Orthorhombic InGa6Sb7 from first principles

The starting structure is that of GaSb (F-43m), with 1/7 of the Ga replaced by In in one ordered arrangement.

The geometry is from PBEsol (VASP, 450 eV cutoff) under symmetry constraints. Values from the machine-learned potential MACE-MPA-0 follow a separate relaxation.

Computing times, on virtual CPUs of a shared server
Method | k-points | One run
PBEsol (VASP) | 6×6×6 | 3.2 min on 8 CPUs
TPSS (VASP) | 6×6×6 | 4.7 min on 16 CPUs
MACE-MPA-0 | n/a | under 1 s on 1 CPU
One run is the wall time to compute the 14-atom cell from scratch, at fixed geometry with those k-points, plus any analysis of its bands, orbitals and charges, which differs between methods.

Property | PBEsol | MACE-MPA-0
Formation energy (eV/atom) | −0.108 | −0.151
Bulk modulus (GPa) | n/a | 48

At 0 K, MACE-MPA-0 finds no imaginary vibration in a supercell of 56 atoms.

The crystal is orthorhombic (Imm2). Its primitive cell in POSCAR format:
InGa6Sb7
1.0
-4.3671 0 0
0 0 -6.1629
2.1836 -15.2787 -3.0814
Ga In Sb
6 1 7
Direct
0.1455 0.8549 0.2911
0.7141 0.287 0.4282
0.2859 0.7152 0.5718
0.8545 0.146 0.7089
0.426 0.5728 0.8519
0.574 0.4248 0.1481
0 0 0
0.6439 0.6108 0.2877
0.2155 0.0383 0.4311
0.7845 0.4694 0.5689
0.3561 0.8986 0.7123
0.924 0.3313 0.848
0.5 0.7216 0
0.076 0.1793 0.152

In has 4 Sb at 2.78 to 2.80 Å; Ga has 4 Sb at 2.64 to 2.66 Å.